Relaxed structures: Mo2VReS8

Biaxial strain was applied to Mo2VReS8 in the (010) plane. Positive strain is tensile. Indices refer to the conventional cell of the ordered crystal (Pmm2). The atoms and the rest of the lattice relaxed, so that the only stress is the imposed one.

Mo2VReS8 (Pmm2), relaxed in r2SCAN+D3(BJ) (VASP):
{"group": "Pmm2", "cell": {"a": 3.183, "b": 11.874, "c": 5.489}, "sites": [["Mo", "1a", 0, 0, 0.3272], ["Mo", "1d", 0.5, 0.5, 0.1653], ["Re", "1c", 0.5, 0, 0.8402], ["S", "2g", 0, 0.1274, 0.6702], ["S", "2g", 0, 0.373, 0.3391], ["S", "2h", 0.5, 0.1315, 0.1654], ["S", "2h", 0.5, 0.3752, 0.8254], ["V", "1b", 0, 0.5, 0.6672]]}

Mo2VReS8 (Pmm2), relaxed in PBE+D3(BJ) (VASP):
{"group": "Pmm2", "cell": {"a": 3.146, "b": 11.622, "c": 5.44}, "sites": [["Mo", "1a", 0, 0, 0.3276], ["Mo", "1d", 0.5, 0.5, 0.1661], ["Re", "1c", 0.5, 0, 0.8395], ["S", "2g", 0, 0.1329, 0.6689], ["S", "2g", 0, 0.3689, 0.3398], ["S", "2h", 0.5, 0.1364, 0.1656], ["S", "2h", 0.5, 0.3713, 0.8258], ["V", "1b", 0, 0.5, 0.6667]]}

Mo2VReS8 (Pmm2), -2.4% biaxial strain in the (010) plane, relaxed in r2SCAN+D3(BJ) (VASP):
{"group": "Pmm2", "cell": {"a": 3.107, "b": 11.967, "c": 5.357}, "sites": [["Mo", "1a", 0, 0, 0.3237], ["Mo", "1d", 0.5, 0.5, 0.1664], ["Re", "1c", 0.5, 0, 0.8425], ["S", "2g", 0, 0.1294, 0.6679], ["S", "2g", 0, 0.3717, 0.3401], ["S", "2h", 0.5, 0.1342, 0.166], ["S", "2h", 0.5, 0.3742, 0.8259], ["V", "1b", 0, 0.5, 0.6676]]}

Mo2VReS8 (Pmm2), -2.4% biaxial strain in the (010) plane, relaxed in PBE+D3(BJ) (VASP):
{"group": "Pmm2", "cell": {"a": 3.07, "b": 11.697, "c": 5.309}, "sites": [["Mo", "1a", 0, 0, 0.3288], ["Mo", "1d", 0.5, 0.5, 0.1665], ["Re", "1c", 0.5, 0, 0.838], ["S", "2g", 0, 0.1363, 0.6678], ["S", "2g", 0, 0.3673, 0.3402], ["S", "2h", 0.5, 0.1385, 0.1661], ["S", "2h", 0.5, 0.37, 0.8258], ["V", "1b", 0, 0.5, 0.6668]]}

Mo2VReS8 (Pmm2), -1.2% biaxial strain in the (010) plane, relaxed in r2SCAN+D3(BJ) (VASP):
{"group": "Pmm2", "cell": {"a": 3.145, "b": 11.917, "c": 5.423}, "sites": [["Mo", "1a", 0, 0, 0.3251], ["Mo", "1d", 0.5, 0.5, 0.1657], ["Re", "1c", 0.5, 0, 0.842], ["S", "2g", 0, 0.1283, 0.6691], ["S", "2g", 0, 0.3723, 0.3395], ["S", "2h", 0.5, 0.1329, 0.1659], ["S", "2h", 0.5, 0.3747, 0.8255], ["V", "1b", 0, 0.5, 0.6672]]}

Mo2VReS8 (Pmm2), -1.2% biaxial strain in the (010) plane, relaxed in PBE+D3(BJ) (VASP):
{"group": "Pmm2", "cell": {"a": 3.108, "b": 11.653, "c": 5.375}, "sites": [["Mo", "1a", 0, 0, 0.3272], ["Mo", "1d", 0.5, 0.5, 0.1663], ["Re", "1c", 0.5, 0, 0.8396], ["S", "2g", 0, 0.1345, 0.6681], ["S", "2g", 0, 0.3681, 0.34], ["S", "2h", 0.5, 0.1377, 0.166], ["S", "2h", 0.5, 0.3706, 0.8258], ["V", "1b", 0, 0.5, 0.6668]]}

Mo2VReS8 (Pmm2), +1.2% biaxial strain in the (010) plane, relaxed in r2SCAN+D3(BJ) (VASP):
{"group": "Pmm2", "cell": {"a": 3.222, "b": 11.851, "c": 5.554}, "sites": [["Mo", "1a", 0, 0, 0.3284], ["Mo", "1d", 0.5, 0.5, 0.1652], ["Re", "1c", 0.5, 0, 0.8387], ["S", "2g", 0, 0.1263, 0.6708], ["S", "2g", 0, 0.3738, 0.3388], ["S", "2h", 0.5, 0.13, 0.1649], ["S", "2h", 0.5, 0.3759, 0.8256], ["V", "1b", 0, 0.5, 0.6676]]}

Mo2VReS8 (Pmm2), +1.2% biaxial strain in the (010) plane, relaxed in PBE+D3(BJ) (VASP):
{"group": "Pmm2", "cell": {"a": 3.184, "b": 11.595, "c": 5.505}, "sites": [["Mo", "1a", 0, 0, 0.3287], ["Mo", "1d", 0.5, 0.5, 0.1658], ["Re", "1c", 0.5, 0, 0.8385], ["S", "2g", 0, 0.1316, 0.6698], ["S", "2g", 0, 0.3697, 0.3395], ["S", "2h", 0.5, 0.1349, 0.165], ["S", "2h", 0.5, 0.372, 0.8258], ["V", "1b", 0, 0.5, 0.6667]]}

Mo2VReS8 (Pmm2), +2.4% biaxial strain in the (010) plane, relaxed in r2SCAN+D3(BJ) (VASP):
{"group": "Pmm2", "cell": {"a": 3.26, "b": 11.83, "c": 5.62}, "sites": [["Mo", "1a", 0, 0, 0.3291], ["Mo", "1d", 0.5, 0.5, 0.1652], ["Re", "1c", 0.5, 0, 0.8376], ["S", "2g", 0, 0.1253, 0.6711], ["S", "2g", 0, 0.3747, 0.3387], ["S", "2h", 0.5, 0.1289, 0.1644], ["S", "2h", 0.5, 0.3766, 0.8259], ["V", "1b", 0, 0.5, 0.6679]]}

Mo2VReS8 (Pmm2), +2.4% biaxial strain in the (010) plane, relaxed in PBE+D3(BJ) (VASP):
{"group": "Pmm2", "cell": {"a": 3.221, "b": 11.58, "c": 5.57}, "sites": [["Mo", "1a", 0, 0, 0.3295], ["Mo", "1d", 0.5, 0.5, 0.1656], ["Re", "1c", 0.5, 0, 0.8378], ["S", "2g", 0, 0.1303, 0.6704], ["S", "2g", 0, 0.3706, 0.3391], ["S", "2h", 0.5, 0.1335, 0.1647], ["S", "2h", 0.5, 0.3728, 0.8259], ["V", "1b", 0, 0.5, 0.6669]]}

Mo2VReS8 (Pmm2), +2.4% biaxial strain in the (010) plane, other dimensions held, relaxed in r2SCAN+D3(BJ) (VASP):
{"group": "Pmm2", "cell": {"a": 3.26, "b": 11.868, "c": 5.62}, "sites": [["Mo", "1a", 0, 0, 0.3292], ["Mo", "1d", 0.5, 0.5, 0.165], ["Re", "1c", 0.5, 0, 0.8379], ["S", "2g", 0, 0.1249, 0.6713], ["S", "2g", 0, 0.375, 0.3385], ["S", "2h", 0.5, 0.1285, 0.1646], ["S", "2h", 0.5, 0.3769, 0.8257], ["V", "1b", 0, 0.5, 0.6677]]}

Mo2VReS8 (Pmm2), +2.4% biaxial strain in the (010) plane, other dimensions held, relaxed in PBE+D3(BJ) (VASP):
{"group": "Pmm2", "cell": {"a": 3.221, "b": 11.622, "c": 5.57}, "sites": [["Mo", "1a", 0, 0, 0.3294], ["Mo", "1d", 0.5, 0.5, 0.1656], ["Re", "1c", 0.5, 0, 0.8379], ["S", "2g", 0, 0.1298, 0.6704], ["S", "2g", 0, 0.371, 0.3391], ["S", "2h", 0.5, 0.1331, 0.1647], ["S", "2h", 0.5, 0.3732, 0.8259], ["V", "1b", 0, 0.5, 0.6669]]}
